Relaxed structures: NbWTa2S3Te3Se2

Biaxial strain was applied to NbWTa2S3Te3Se2 in the (0001) plane. Positive strain is tensile. Indices refer to the conventional cell of the ordered crystal (P3m1). The atoms and the rest of the lattice relaxed, so that the only stress is the imposed one.

NbWTa2S3Te3Se2 (P3m1), relaxed in rVV10:
{"group": "P3m1", "cell": {"a": 3.497, "c": 26.385}, "sites": [["Nb", "1a", 0, 0, 0.3725], ["S", "1a", 0, 0, 0.0622], ["S", "1b", "1/3", "2/3", 0.3142], ["S", "1b", "1/3", "2/3", 0.4307], ["Se", "1a", 0, 0, 0.689], ["Se", "1b", "1/3", "2/3", 0.9462], ["Ta", "1b", "1/3", "2/3", 0.1173], ["Ta", "1b", "1/3", "2/3", 0.6261], ["Te", "1a", 0, 0, 0.1928], ["Te", "1a", 0, 0, 0.5515], ["Te", "1b", "1/3", "2/3", 0.813], ["W", "1a", 0, 0, 0.8844]]}

NbWTa2S3Te3Se2 (P3m1), -1% biaxial strain in the (0001) plane, relaxed in rVV10:
{"group": "P3m1", "cell": {"a": 3.462, "c": 26.485}, "sites": [["Nb", "1a", 0, 0, 0.3725], ["S", "1a", 0, 0, 0.062], ["S", "1b", "1/3", "2/3", 0.3141], ["S", "1b", "1/3", "2/3", 0.4309], ["Se", "1a", 0, 0, 0.6895], ["Se", "1b", "1/3", "2/3", 0.9462], ["Ta", "1b", "1/3", "2/3", 0.1174], ["Ta", "1b", "1/3", "2/3", 0.6262], ["Te", "1a", 0, 0, 0.1932], ["Te", "1a", 0, 0, 0.5513], ["Te", "1b", "1/3", "2/3", 0.8126], ["W", "1a", 0, 0, 0.8842]]}

NbWTa2S3Te3Se2 (P3m1), -2% biaxial strain in the (0001) plane, relaxed in rVV10:
{"group": "P3m1", "cell": {"a": 3.427, "c": 26.592}, "sites": [["Nb", "1a", 0, 0, 0.3724], ["S", "1a", 0, 0, 0.0617], ["S", "1b", "1/3", "2/3", 0.3138], ["S", "1b", "1/3", "2/3", 0.431], ["Se", "1a", 0, 0, 0.6898], ["Se", "1b", "1/3", "2/3", 0.9465], ["Ta", "1b", "1/3", "2/3", 0.1175], ["Ta", "1b", "1/3", "2/3", 0.6262], ["Te", "1a", 0, 0, 0.1935], ["Te", "1a", 0, 0, 0.5507], ["Te", "1b", "1/3", "2/3", 0.8124], ["W", "1a", 0, 0, 0.8843]]}

NbWTa2S3Te3Se2 (P3m1), -3% biaxial strain in the (0001) plane, relaxed in rVV10:
{"group": "P3m1", "cell": {"a": 3.392, "c": 26.708}, "sites": [["Nb", "1a", 0, 0, 0.3722], ["S", "1a", 0, 0, 0.0615], ["S", "1b", "1/3", "2/3", 0.3135], ["S", "1b", "1/3", "2/3", 0.431], ["Se", "1a", 0, 0, 0.6902], ["Se", "1b", "1/3", "2/3", 0.9469], ["Ta", "1b", "1/3", "2/3", 0.1177], ["Ta", "1b", "1/3", "2/3", 0.6263], ["Te", "1a", 0, 0, 0.1941], ["Te", "1a", 0, 0, 0.5498], ["Te", "1b", "1/3", "2/3", 0.8123], ["W", "1a", 0, 0, 0.8844]]}

NbWTa2S3Te3Se2 (P3m1), -3% biaxial strain in the (0001) plane, other dimensions held, relaxed in rVV10:
{"group": "P3m1", "cell": {"a": 3.392, "c": 26.386}, "sites": [["Nb", "1a", 0, 0, 0.3722], ["S", "1a", 0, 0, 0.0607], ["S", "1b", "1/3", "2/3", 0.3128], ["S", "1b", "1/3", "2/3", 0.4316], ["Se", "1a", 0, 0, 0.6909], ["Se", "1b", "1/3", "2/3", 0.9476], ["Ta", "1b", "1/3", "2/3", 0.1175], ["Ta", "1b", "1/3", "2/3", 0.6264], ["Te", "1a", 0, 0, 0.1948], ["Te", "1a", 0, 0, 0.5492], ["Te", "1b", "1/3", "2/3", 0.8116], ["W", "1a", 0, 0, 0.8845]]}
